Relaxed structures: KNbO3

Biaxial strain was applied to KNbO3 in the (11-20) plane. Positive strain is tensile. The atoms and the rest of the lattice relaxed, so that the only stress is the imposed one.

KNbO3 (R3m), +0.8% biaxial strain in the (11-20) plane, relaxed in r2SCAN (VASP):
{"group": "Cm", "cell": {"a": 5.741, "b": 5.653, "c": 4.054, "beta": 90.22}, "sites": [["K", "2a", 0.0006, 0, 0.0009], ["Nb", "2a", 0.4883, 0, 0.515], ["O", "2a", 0.0149, 0.5, 0.9778], ["O", "4b", 0.2682, 0.2486, 0.4831]]}

KNbO3 (R3m), +0.8% biaxial strain in the (11-20) plane, relaxed in PBEsol (VASP):
{"group": "Cm", "cell": {"a": 5.712, "b": 5.626, "c": 4.035, "beta": 90.14}, "sites": [["K", "2a", 0.0013, 0, 0.0005], ["Nb", "2a", 0.491, 0, 0.513], ["O", "2a", 0.0144, 0.5, 0.98], ["O", "4b", 0.2667, 0.2496, 0.4832]]}

KNbO3 (R3m), +0.8% biaxial strain in the (11-20) plane, relaxed in MS0 (VASP):
{"group": "Cm", "cell": {"a": 5.774, "b": 5.677, "c": 4.073, "beta": 90.36}, "sites": [["K", "2a", 0.4985, 0.5, 0.0028], ["Nb", "2a", 0.4839, 0, 0.5186], ["O", "2a", 0.0159, 0.5, 0.9737], ["O", "4b", 0.2709, 0.2472, 0.4824]]}

KNbO3 (R3m), +0.8% biaxial strain in the (11-20) plane, relaxed in AM05 (SIESTA):
{"group": "Cm", "cell": {"a": 5.721, "b": 5.636, "c": 4.042, "beta": 90.15}, "sites": [["K", "2a", 0.0018, 0, 0.0002], ["Nb", "2a", 0.4911, 0, 0.513], ["O", "2a", 0.0144, 0.5, 0.9804], ["O", "4b", 0.2664, 0.2498, 0.4832]]}

KNbO3 (R3m), +1.6% biaxial strain in the (11-20) plane, relaxed in r2SCAN (VASP):
{"group": "Cm", "cell": {"a": 5.787, "b": 5.628, "c": 4.086, "beta": 90.22}, "sites": [["K", "2a", 0.0003, 0, 0.0025], ["Nb", "2a", 0.488, 0, 0.5179], ["O", "2a", 0.014, 0.5, 0.9748], ["O", "4b", 0.2689, 0.2489, 0.4824]]}

KNbO3 (R3m), +1.6% biaxial strain in the (11-20) plane, relaxed in PBEsol (VASP):
{"group": "Cm", "cell": {"a": 5.757, "b": 5.599, "c": 4.067, "beta": 90.14}, "sites": [["K", "2a", 0.0011, 0, 0.0022], ["Nb", "2a", 0.4907, 0, 0.5161], ["O", "2a", 0.0136, 0.5, 0.977], ["O", "4b", 0.2674, 0.2498, 0.4823]]}

KNbO3 (R3m), +1.6% biaxial strain in the (11-20) plane, relaxed in AM05 (SIESTA):
{"group": "Cm", "cell": {"a": 5.767, "b": 5.61, "c": 4.074, "beta": 90.15}, "sites": [["K", "2a", 0.0014, 0, 0.0018], ["Nb", "2a", 0.4907, 0, 0.5161], ["O", "2a", 0.0138, 0.5, 0.9776], ["O", "4b", 0.2671, 0.2501, 0.4822]]}

KNbO3 (R3m), +2.4% biaxial strain in the (11-20) plane, relaxed in r2SCAN (VASP):
{"group": "Cm", "cell": {"a": 5.832, "b": 5.606, "c": 4.118, "beta": 90.22}, "sites": [["K", "2a", 0.4999, 0.5, 0.004], ["Nb", "2a", 0.4874, 0, 0.5202], ["O", "2a", 0.0134, 0.5, 0.9718], ["O", "4b", 0.2697, 0.2491, 0.4819]]}

KNbO3 (R3m), +2.4% biaxial strain in the (11-20) plane, relaxed in PBEsol (VASP):
{"group": "Cm", "cell": {"a": 5.802, "b": 5.575, "c": 4.099, "beta": 90.14}, "sites": [["K", "2a", 0.0007, 0, 0.0039], ["Nb", "2a", 0.4902, 0, 0.5187], ["O", "2a", 0.013, 0.5, 0.974], ["O", "4b", 0.2681, 0.25, 0.4817]]}

KNbO3 (R3m), +2.4% biaxial strain in the (11-20) plane, relaxed in MS0 (VASP):
{"group": "Cm", "cell": {"a": 5.865, "b": 5.633, "c": 4.138, "beta": 90.36}, "sites": [["K", "2a", 0.4975, 0.5, 0.0059], ["Nb", "2a", 0.483, 0, 0.523], ["O", "2a", 0.0142, 0.5, 0.9679], ["O", "4b", 0.2727, 0.2478, 0.4816]]}

KNbO3 (R3m), +2.4% biaxial strain in the (11-20) plane, relaxed in AM05 (SIESTA):
{"group": "Cm", "cell": {"a": 5.812, "b": 5.587, "c": 4.106, "beta": 90.15}, "sites": [["K", "2a", 0.001, 0, 0.0034], ["Nb", "2a", 0.49, 0, 0.519], ["O", "2a", 0.0132, 0.5, 0.9744], ["O", "4b", 0.2679, 0.2502, 0.4815]]}

KNbO3 (R3m), +2.4% biaxial strain in the (11-20) plane, other dimensions held, relaxed in r2SCAN (VASP):
{"group": "Cm", "cell": {"a": 5.832, "b": 5.68, "c": 4.118, "beta": 90.22}, "sites": [["K", "2a", 0.4987, 0.5, 0.0036], ["Nb", "2a", 0.4853, 0, 0.5195], ["O", "2a", 0.0145, 0.5, 0.9717], ["O", "4b", 0.2708, 0.2475, 0.4826]]}

KNbO3 (R3m), +2.4% biaxial strain in the (11-20) plane, other dimensions held, relaxed in PBEsol (VASP):
{"group": "Cm", "cell": {"a": 5.802, "b": 5.657, "c": 4.099, "beta": 90.14}, "sites": [["K", "2a", 0.4992, 0.5, 0.0034], ["Nb", "2a", 0.4876, 0, 0.5177], ["O", "2a", 0.0143, 0.5, 0.9738], ["O", "4b", 0.2695, 0.2484, 0.4825]]}

KNbO3 (R3m), +2.4% biaxial strain in the (11-20) plane, other dimensions held, relaxed in MS0 (VASP):
{"group": "Cm", "cell": {"a": 5.865, "b": 5.702, "c": 4.138, "beta": 90.36}, "sites": [["K", "2a", 0.4966, 0.5, 0.0055], ["Nb", "2a", 0.4815, 0, 0.5223], ["O", "2a", 0.0151, 0.5, 0.9678], ["O", "4b", 0.2734, 0.246, 0.4821]]}

KNbO3 (R3m), +2.4% biaxial strain in the (11-20) plane, other dimensions held, relaxed in AM05 (SIESTA):
{"group": "Cm", "cell": {"a": 5.812, "b": 5.665, "c": 4.106, "beta": 90.15}, "sites": [["K", "2a", 0.4995, 0.5, 0.0029], ["Nb", "2a", 0.4875, 0, 0.5182], ["O", "2a", 0.0144, 0.5, 0.9743], ["O", "4b", 0.2693, 0.2487, 0.4823]]}
